Y3Sc2GaN6 (Pmm2)

This crystal was built from YScN2 (Pmmm; itself made from ScN by substitution) by replacing 33.3% of the Sc by In in an ordered pattern, then replacing In by Ga.

How was it computed?
HSE06: hybrid DFT (VASP), gave the structure
r2SCAN: meta-GGA DFT (VASP), relaxed for itself
MACE-MPA-0: machine-learned potential, relaxed for itself

Computing times, on virtual CPUs of a shared Intel Xeon server
Method | k-points | One run
HSE06 (VASP) | 5×3×2 | 20 min on 16 CPUs
r2SCAN (VASP) | 8×6×3 | 4.7 min on 2 CPUs
SCAN (VASP) | 8×6×3 | 13 min on 1 CPU
MVS (VASP) | 8×6×3 | 7.4 min on 1 CPU
TPSSh (VASP) | 4×3×2 | 6.6 min on 16 CPUs
MACE-MPA-0 | n/a | under 1 s on 1 CPU
One run is the wall time to compute the 12-atom cell from scratch, at fixed geometry with those k-points, plus any analysis of its bands, orbitals and charges, which differs between methods. Semilocal runs correct the energies, forces and stresses of HSE06 (VASP) for a coarse k-mesh, and a single run's time leaves them out.

A machine-learned potential finds that this structure, once disturbed, distorts and gains at least 12 meV per atom. The HSE06 k-mesh is coarse, which can put its gap about 0.05 eV off.

What does the calculation predict?
Method | Band gap (eV) | Formation energy (eV/atom) | Volume per atom (Å³) | Harmonic-mean hole mass (m_e)
HSE06 | 1.37 | −1.570 | 12.68 | n/a
r2SCAN | 0.78 | −1.679 | 12.82 | 0.39
MACE-MPA-0 | n/a | −1.428 | 12.96 | n/a

In HSE06 the gap is direct; the valence edge is mainly N p; the conduction edge is mainly Y d and Sc d. PBEsol in the program Quantum ESPRESSO disagrees on the band gap, giving 0.26 eV. LDA in the program GPAW disagrees on the band gap, giving 0.27 eV.

What is known of its stability?
At 0 K, MACE-MPA-0 finds it unstable, with imaginary vibration at the zone centre (down to 209i cm⁻¹).

Where are the atoms?
data_Y3Sc2GaN6
_symmetry_space_group_name_H-M 'Pmm2'
_symmetry_Int_Tables_number 25
_cell_length_a 3.279
_cell_length_b 4.722
_cell_length_c 9.831
_cell_angle_alpha 90
_cell_angle_beta 90
_cell_angle_gamma 90
loop_
_atom_site_label
_atom_site_fract_x
_atom_site_fract_y
_atom_site_fract_z
N1 0 0.5 0.998
N2 0.5 0 0.1793
N3 0 0.5 0.3467
N4 0.5 0 0.5067
N5 0 0.5 0.6531
N6 0.5 0 0.8157
Ga1 0 0 0.6596
Sc1 0 0 0.3468
Sc2 0.5 0.5 0.5027
Y1 0.5 0.5 0.8186
Y2 0 0 0.9974
Y3 0.5 0.5 0.1754